Relaxed structures: Au5SiSb

In Au5SiSb, one Au atom in 20 (12-fold site) was replaced by Ga, In or Pt. All runs used one cell of 28 atoms, in which the atoms and the lattice relaxed.

Au5SiSb (P4/mmm), relaxed in r2SCAN (our DFT code):
{"group": "P4/mmm", "cell": {"a": 4.292, "c": 7.141}, "sites": [["Au", "1a", 0, 0, 0], ["Au", "4i", 0, 0.5, 0.2993], ["Sb", "1c", 0.5, 0.5, 0], ["Si", "1b", 0, 0, 0.5]]}

Au5SiSb (P4/mmm), relaxed in N12 (VASP):
{"group": "P4/mmm", "cell": {"a": 4.308, "c": 6.98}, "sites": [["Au", "1a", 0, 0, 0], ["Au", "4i", 0, 0.5, 0.2965], ["Sb", "1c", 0.5, 0.5, 0], ["Si", "1b", 0, 0, 0.5]]}

Au5SiSb (P4/mmm), relaxed in HSE06 (our DFT code):
{"group": "P4/mmm", "cell": {"a": 4.351, "c": 6.954}, "sites": [["Au", "1a", 0, 0, 0], ["Au", "4i", 0, 0.5, 0.2971], ["Sb", "1c", 0.5, 0.5, 0], ["Si", "1b", 0, 0, 0.5]]}

Ga substituting for Au (12-fold site) in Au5SiSb (P4/mmm), 1 in 20, relaxed in r2SCAN (our DFT code):
{"group": "I4/mmm", "cell": {"a": 8.62, "c": 14.213}, "sites": [["Au", "2b", 0, 0, 0.5], ["Au", "4c", 0, 0.5, 0], ["Au", "16n", 0, 0.25, 0.3508], ["Au", "16n", 0, 0.2502, 0.1493], ["Ga", "2a", 0, 0, 0], ["Sb", "8h", 0.249, 0.249, 0.5], ["Si", "4d", 0, 0.5, 0.25], ["Si", "4e", 0, 0, 0.2498]]}

Ga substituting for Au (12-fold site) in Au5SiSb (P4/mmm), 1 in 20, relaxed in PBEsol (our DFT code):
{"group": "I4/mmm", "cell": {"a": 8.607, "c": 13.901}, "sites": [["Au", "2b", 0, 0, 0.5], ["Au", "4c", 0, 0.5, 0], ["Au", "16n", 0, 0.2495, 0.1469], ["Au", "16n", 0, 0.2503, 0.351], ["Ga", "2a", 0, 0, 0], ["Sb", "8h", 0.2468, 0.2468, 0.5], ["Si", "4d", 0, 0.5, 0.25], ["Si", "4e", 0, 0, 0.2496]]}

Ga substituting for Au (12-fold site) in Au5SiSb (P4/mmm), 1 in 20, relaxed in N12 (VASP):
{"group": "I4/mmm", "cell": {"a": 8.623, "c": 13.961}, "sites": [["Au", "2b", 0, 0, 0.5], ["Au", "4c", 0, 0.5, 0], ["Au", "16n", 0, 0.2492, 0.1474], ["Au", "16n", 0, 0.2505, 0.3517], ["Ga", "2a", 0, 0, 0], ["Sb", "8h", 0.2482, 0.2482, 0.5], ["Si", "4d", 0, 0.5, 0.25], ["Si", "4e", 0, 0, 0.251]]}

Ga substituting for Au (12-fold site) in Au5SiSb (P4/mmm), 1 in 20, relaxed in HSE06 (our DFT code):
{"group": "I4/mmm", "cell": {"a": 8.767, "c": 13.729}, "sites": [["Au", "2b", 0, 0, 0.5], ["Au", "4c", 0, 0.5, 0], ["Au", "16n", 0, 0.2478, 0.1469], ["Au", "16n", 0, 0.2514, 0.3518], ["Ga", "2a", 0, 0, 0], ["Sb", "8h", 0.2482, 0.2482, 0.5], ["Si", "4d", 0, 0.5, 0.25], ["Si", "4e", 0, 0, 0.2529]]}

In substituting for Au (12-fold site) in Au5SiSb (P4/mmm), 1 in 20, relaxed in r2SCAN (our DFT code):
{"group": "I4/mmm", "cell": {"a": 8.741, "c": 13.974}, "sites": [["Au", "2b", 0, 0, 0.5], ["Au", "4c", 0, 0.5, 0], ["Au", "16n", 0, 0.2502, 0.1468], ["Au", "16n", 0, 0.2514, 0.3491], ["In", "2a", 0, 0, 0], ["Sb", "8h", 0.2398, 0.2398, 0.5], ["Si", "4d", 0, 0.5, 0.25], ["Si", "4e", 0, 0, 0.2488]]}

In substituting for Au (12-fold site) in Au5SiSb (P4/mmm), 1 in 20, relaxed in PBEsol (our DFT code):
{"group": "I4/mmm", "cell": {"a": 8.689, "c": 13.776}, "sites": [["Au", "2b", 0, 0, 0.5], ["Au", "4c", 0, 0.5, 0], ["Au", "16n", 0, 0.2506, 0.1463], ["Au", "16n", 0, 0.2511, 0.3504], ["In", "2a", 0, 0, 0], ["Sb", "8h", 0.2408, 0.2408, 0.5], ["Si", "4d", 0, 0.5, 0.25], ["Si", "4e", 0, 0, 0.2495]]}

In substituting for Au (12-fold site) in Au5SiSb (P4/mmm), 1 in 20, relaxed in N12 (VASP):
{"group": "I4/mmm", "cell": {"a": 8.714, "c": 13.814}, "sites": [["Au", "2b", 0, 0, 0.5], ["Au", "4c", 0, 0.5, 0], ["Au", "16n", 0, 0.2502, 0.1468], ["Au", "16n", 0, 0.2513, 0.3512], ["In", "2a", 0, 0, 0], ["Sb", "8h", 0.2419, 0.2419, 0.5], ["Si", "4d", 0, 0.5, 0.25], ["Si", "4e", 0, 0, 0.2507]]}

In substituting for Au (12-fold site) in Au5SiSb (P4/mmm), 1 in 20, relaxed in HSE06 (our DFT code):
{"group": "I4/mmm", "cell": {"a": 8.805, "c": 13.767}, "sites": [["Au", "2b", 0, 0, 0.5], ["Au", "4c", 0, 0.5, 0], ["Au", "16n", 0, 0.2502, 0.1464], ["Au", "16n", 0, 0.2516, 0.3505], ["In", "2a", 0, 0, 0], ["Sb", "8h", 0.2408, 0.2408, 0.5], ["Si", "4d", 0, 0.5, 0.25], ["Si", "4e", 0, 0, 0.2502]]}

Pt substituting for Au (12-fold site) in Au5SiSb (P4/mmm), 1 in 20, relaxed in r2SCAN (our DFT code):
{"group": "I4/mmm", "cell": {"a": 8.523, "c": 14.412}, "sites": [["Au", "2b", 0, 0, 0.5], ["Au", "4c", 0, 0.5, 0], ["Au", "16n", 0, 0.2495, 0.1542], ["Au", "16n", 0, 0.2498, 0.3545], ["Pt", "2a", 0, 0, 0], ["Sb", "8h", 0.2335, 0.2335, 0], ["Si", "4d", 0, 0.5, 0.25], ["Si", "4e", 0, 0, 0.2557]]}

Pt substituting for Au (12-fold site) in Au5SiSb (P4/mmm), 1 in 20, relaxed in PBEsol (our DFT code):
{"group": "I4/mmm", "cell": {"a": 8.471, "c": 14.2}, "sites": [["Au", "2b", 0, 0, 0.5], ["Au", "4c", 0, 0.5, 0], ["Au", "16n", 0, 0.2492, 0.1519], ["Au", "16n", 0, 0.25, 0.3542], ["Pt", "2a", 0, 0, 0], ["Sb", "8h", 0.2377, 0.2377, 0], ["Si", "4d", 0, 0.5, 0.25], ["Si", "4e", 0, 0, 0.2539]]}

Pt substituting for Au (12-fold site) in Au5SiSb (P4/mmm), 1 in 20, relaxed in N12 (VASP):
{"group": "I4/mmm", "cell": {"a": 8.511, "c": 14.202}, "sites": [["Au", "2b", 0, 0, 0.5], ["Au", "4c", 0, 0.5, 0], ["Au", "16n", 0, 0.2491, 0.1529], ["Au", "16n", 0, 0.2502, 0.3555], ["Pt", "2a", 0, 0, 0], ["Sb", "8h", 0.2359, 0.2359, 0], ["Si", "4d", 0, 0.5, 0.25], ["Si", "4e", 0, 0, 0.2553]]}

Pt substituting for Au (12-fold site) in Au5SiSb (P4/mmm), 1 in 20, relaxed in HSE06 (our DFT code):
{"group": "I4/mmm", "cell": {"a": 8.599, "c": 14.141}, "sites": [["Au", "2b", 0, 0, 0.5], ["Au", "4c", 0, 0.5, 0], ["Au", "16n", 0, 0.2492, 0.1534], ["Au", "16n", 0, 0.2503, 0.355], ["Pt", "2a", 0, 0, 0], ["Sb", "8h", 0.2336, 0.2336, 0], ["Si", "4d", 0, 0.5, 0.25], ["Si", "4e", 0, 0, 0.2559]]}
